Relaxed structures: TiV2Cr

One point defect at a time was put into TiV2Cr: Cr-on-Ti antisite; V-on-Cr antisite; H interstitial. The perfect cell has 32 atoms. Its lattice was held, and the atoms relaxed.

A neutral Cr-on-Ti antisite in TiV2Cr (P4/mmm), 32-atom cell, relaxed in r2SCAN:
{"group": "I4/mmm", "cell": {"a": 8.325, "c": 12.62}, "sites": [["Cr", "2a", 0, 0, 0], ["Cr", "4d", 0, 0.5, 0.25], ["Cr", "4e", 0, 0, 0.2458], ["Cr", "8f", 0.25, 0.25, 0.25], ["Ti", "2b", 0, 0, 0.5], ["Ti", "4c", 0, 0.5, 0], ["Ti", "8h", 0.2475, 0.2475, 0.5], ["V", "16n", 0, 0.2437, 0.133], ["V", "16n", 0, 0.2522, 0.3561]]}

A neutral Cr-on-Ti antisite in TiV2Cr (P4/mmm), 32-atom cell, relaxed in PBEsol:
{"group": "I4/mmm", "cell": {"a": 8.264, "c": 12.456}, "sites": [["Cr", "2a", 0, 0, 0], ["Cr", "4d", 0, 0.5, 0.25], ["Cr", "4e", 0, 0, 0.2442], ["Cr", "8f", 0.25, 0.25, 0.25], ["Ti", "2b", 0, 0, 0.5], ["Ti", "4c", 0, 0.5, 0], ["Ti", "8h", 0.2466, 0.2466, 0.5], ["V", "16n", 0, 0.2446, 0.1313], ["V", "16n", 0, 0.2512, 0.3568]]}

A neutral V-on-Cr antisite in TiV2Cr (P4/mmm), 32-atom cell, relaxed in r2SCAN:
{"group": "I4/mmm", "cell": {"a": 8.325, "c": 12.62}, "sites": [["Cr", "2b", 0, 0, 0.5], ["Cr", "4c", 0, 0.5, 0], ["Cr", "8h", 0.2489, 0.2489, 0.5], ["Ti", "4d", 0, 0.5, 0.25], ["Ti", "4e", 0, 0, 0.2465], ["Ti", "8f", 0.25, 0.25, 0.25], ["V", "2a", 0, 0, 0], ["V", "16n", 0, 0.2465, 0.3894], ["V", "16n", 0, 0.2571, 0.109]]}

A neutral V-on-Cr antisite in TiV2Cr (P4/mmm), 32-atom cell, relaxed in PBEsol:
{"group": "I4/mmm", "cell": {"a": 8.264, "c": 12.456}, "sites": [["Cr", "2b", 0, 0, 0.5], ["Cr", "4c", 0, 0.5, 0], ["Cr", "8h", 0.2492, 0.2492, 0.5], ["Ti", "4d", 0, 0.5, 0.25], ["Ti", "4e", 0, 0, 0.2476], ["Ti", "8f", 0.25, 0.25, 0.25], ["V", "2a", 0, 0, 0], ["V", "16n", 0, 0.2474, 0.3885], ["V", "16n", 0, 0.2555, 0.1106]]}

A neutral H interstitial in TiV2Cr (P4/mmm), 32-atom cell, relaxed in r2SCAN:
{"group": "I4/mmm", "cell": {"a": 8.325, "c": 12.62}, "sites": [["Cr", "16n", 0, 0.2499, 0.2495], ["H", "2b", 0, 0, 0.5], ["Ti", "8i", 0, 0.2494, 0], ["Ti", "8j", 0, 0.2541, 0.5], ["V", "4e", 0, 0, 0.1391], ["V", "4e", 0, 0, 0.3562], ["V", "8g", 0, 0.5, 0.1405], ["V", "16m", 0.2486, 0.2486, 0.1405]]}

A neutral H interstitial in TiV2Cr (P4/mmm), 32-atom cell, relaxed in PBEsol:
{"group": "I4/mmm", "cell": {"a": 8.264, "c": 12.456}, "sites": [["Cr", "16n", 0, 0.25, 0.2487], ["H", "2b", 0, 0, 0.5], ["Ti", "8i", 0, 0.2503, 0], ["Ti", "8j", 0, 0.253, 0.5], ["V", "4e", 0, 0, 0.1369], ["V", "4e", 0, 0, 0.3559], ["V", "8g", 0, 0.5, 0.1392], ["V", "16m", 0.2496, 0.2496, 0.1391]]}
